Relaxed structures: TaMo3S8

In TaMo3S8, every Ta atom was replaced by V or Nb. Each began in the structure of TaMo3S8, and the atoms and the lattice relaxed within its symmetry.

TaMo3S8 (P-6m2), relaxed in rev-vdW-DF2 (VASP):
{"group": "P-6m2", "cell": {"a": 3.208, "c": 24.543}, "sites": [["Mo", "1a", 0, 0, 0], ["Mo", "2h", "1/3", "2/3", 0.2494], ["S", "2g", 0, 0, 0.1861], ["S", "2g", 0, 0, 0.3127], ["S", "2h", "1/3", "2/3", 0.0634], ["S", "2h", "1/3", "2/3", 0.4346], ["Ta", "1b", 0, 0, 0.5]]}

VMo3S8 (P-6m2), held on the lattice of TaMo3S8, spin-polarized, relaxed in rev-vdW-DF2 (VASP):
{"group": "P-6m2", "cell": {"a": 3.208, "c": 24.544}, "sites": [["Mo", "1a", 0, 0, 0], ["Mo", "2h", "1/3", "2/3", 0.2524], ["S", "2g", 0, 0, 0.1891], ["S", "2g", 0, 0, 0.3158], ["S", "2h", "1/3", "2/3", 0.0634], ["S", "2h", "1/3", "2/3", 0.44], ["V", "1b", 0, 0, 0.5]]}
